Relaxed structures from a DFT study of InP (F-43m) with Ge on 1.56% of the In sites (3.1×10²⁰ cm⁻³); periodic array of neutral dopants, at the undoped r2SCAN+rVV10 lattice

They can include metastable forms, forms that only their symmetry keeps from distorting, and reference structures, such as a clean host or a free molecule. Many lattices were held, and may come from another functional.

A doped cell (1 Ge, 63 In and 64 P atoms), relaxed in r2SCAN on the undoped crystal's lattice:
128
Lattice="0 11.7714 11.7714 11.7714 0 11.7714 11.7714 11.7714 0" pbc="T T T"
Ge 0 0 0
In 5.886 5.886 0.007
P 1.402 1.402 1.402
P 10.369 10.369 1.402
P 4.401 4.401 1.469
P 7.37 7.37 1.469
In 5.883 2.944 2.944
In 2.944 5.883 2.944
In 8.827 5.889 2.944
In 5.889 8.827 2.944
P 4.401 1.469 4.401
P 1.469 4.401 4.401
P 7.357 4.415 4.415
P 4.415 7.357 4.415
P 10.303 7.37 4.401
P 7.37 10.303 4.401
P 13.24 10.302 4.415
P 10.302 13.24 4.415
In 5.886 0.007 5.886
In 2.944 2.944 5.883
In 8.827 2.944 5.889
In 0.007 5.886 5.886
In 5.886 5.886 5.886
In 11.764 5.886 5.886
In 2.944 8.827 5.889
In 8.827 8.827 5.883
In 14.714 8.829 5.887
In 5.886 11.764 5.886
In 11.771 11.771 5.891
In 8.829 14.714 5.887
P 7.37 1.469 7.37
P 4.415 4.415 7.357
P 10.303 4.401 7.37
P 1.469 7.37 7.37
P 7.357 7.357 7.357
P 13.241 7.356 7.356
P 4.401 10.303 7.37
P 10.298 10.298 7.357
P 16.187 10.302 7.356
P 7.356 13.241 7.356
P 13.245 13.245 7.357
P 10.302 16.187 7.356
In 5.889 2.944 8.827
In 2.944 5.889 8.827
In 8.827 5.883 8.827
In 14.714 5.887 8.829
In 5.883 8.827 8.827
In 11.771 8.829 8.829
In 17.656 8.829 8.829
In 8.829 11.771 8.829
In 14.714 11.772 8.829
In 5.887 14.714 8.829
In 11.772 14.714 8.829
In 8.829 17.656 8.829
P 7.37 4.401 10.303
P 13.24 4.415 10.302
P 4.401 7.37 10.303
P 10.298 7.357 10.298
P 16.187 7.356 10.302
P 7.357 10.298 10.298
P 13.243 10.3 10.3
P 19.127 10.302 10.302
P 4.415 13.24 10.302
P 10.3 13.243 10.3
P 16.186 13.245 10.298
P 7.356 16.187 10.302
P 13.245 16.186 10.298
P 10.302 19.127 10.302
P 10.369 1.402 10.369
P 1.402 10.369 10.369
In 5.886 5.886 11.764
In 11.771 5.891 11.771
In 8.829 8.829 11.771
In 14.714 8.829 11.772
In 5.891 11.771 11.771
In 11.771 11.771 11.771
In 17.652 11.771 11.771
In 8.829 14.714 11.772
In 14.714 14.714 11.771
In 20.617 14.697 11.779
In 11.771 17.652 11.771
In 14.697 20.617 11.779
P 10.302 4.415 13.24
P 7.356 7.356 13.241
P 13.245 7.357 13.245
P 4.415 10.302 13.24
P 10.3 10.3 13.243
P 16.186 10.298 13.245
P 7.357 13.245 13.245
P 13.243 13.243 13.243
P 19.127 13.24 13.24
P 10.298 16.186 13.245
P 16.187 16.187 13.241
P 13.24 19.127 13.24
In 8.829 5.887 14.714
In 5.887 8.829 14.714
In 11.772 8.829 14.714
In 8.829 11.772 14.714
In 14.714 11.771 14.714
In 20.617 11.779 14.697
In 11.771 14.714 14.714
In 17.656 14.714 14.714
In 23.536 14.697 14.697
In 14.714 17.656 14.714
In 11.779 20.617 14.697
In 14.697 23.536 14.697
P 10.302 7.356 16.187
P 7.356 10.302 16.187
P 13.245 10.298 16.186
P 10.298 13.245 16.186
P 16.187 13.241 16.187
P 13.241 16.187 16.187
P 19.129 16.185 16.185
P 16.185 19.129 16.185
In 8.829 8.829 17.656
In 11.771 11.771 17.652
In 14.714 14.714 17.656
In 17.657 17.657 17.657
P 10.302 10.302 19.127
P 13.24 13.24 19.127
P 16.185 16.185 19.129
P 19.129 19.129 19.129
In 14.697 11.779 20.617
In 11.779 14.697 20.617
In 23.536 20.617 20.617
In 20.617 23.536 20.617
In 14.697 14.697 23.536
In 20.617 20.617 23.536
